Orthorhombic Ir2CoCu2Al5 from first principles

Ir2CoCu2Al5 was derived from Ir2CoNi2Al5 (Amm2; itself made from NiAl by substitution) by replacing Ni by Cu.

How was it computed?
The geometry is from PBEsol (VASP, 500 eV cutoff) under symmetry constraints. Values from the machine-learned potential PET-OMat-S follow a separate relaxation.

Computing times, on virtual CPUs of a shared server
Method | k-points | One run
PBEsol (VASP) | 11×7×7 | 3.6 min on 6 CPUs
PET-OMat-S | n/a | under 1 s on 1 CPU
One run is the wall time to compute the 10-atom cell from scratch, at fixed geometry with those k-points, plus any analysis of its bands, orbitals and charges, which differs between methods.

The density of states is a broadened average over interpolated bands, and can be 20% or more from the value at the Fermi level itself. The spins were started parallel, and another order may lie lower.

Where are the atoms?
The crystal is orthorhombic (Amm2). Its primitive cell in JSON:
{"lattice_angstrom": [[-2.9088, 0.0, 0.0], [0.0, 4.2005, 0.0], [0.0, -2.1002, -10.5229]], "species": ["Al", "Al", "Al", "Al", "Al", "Co", "Cu", "Cu", "Ir", "Ir"], "fractional": [[0.5, 0.9017, 0.8034], [0.5, 0.294, 0.5881], [0.5, 0.6994, 0.3987], [0.5, 0.1066, 0.2133], [0.5, 0.4976, 0.9952], [0.0, 0.1998, 0.3997], [0.0, 0.3951, 0.7902], [0.0, 0.6002, 0.2004], [0.0, 0.0051, 0.0102], [0.0, 0.8005, 0.601]]}

What does the calculation predict?
Method | Formation energy (eV/atom) | Spin moment per atom (μB) | Volume per atom (Å³) | Density of states at E_F (states/eV per atom)
PBEsol | −0.580 | 0.03 | 12.86 | 0.40
PET-OMat-S | −0.572 | n/a | 13.20 | n/a

It has no band gap in PBEsol, and the states at the Fermi level are mainly Co d and Ir d.

What is known of its stability?
At 0 K, PET-OMat-S finds it unstable, with imaginary vibration at the zone centre (down to 26i cm⁻¹).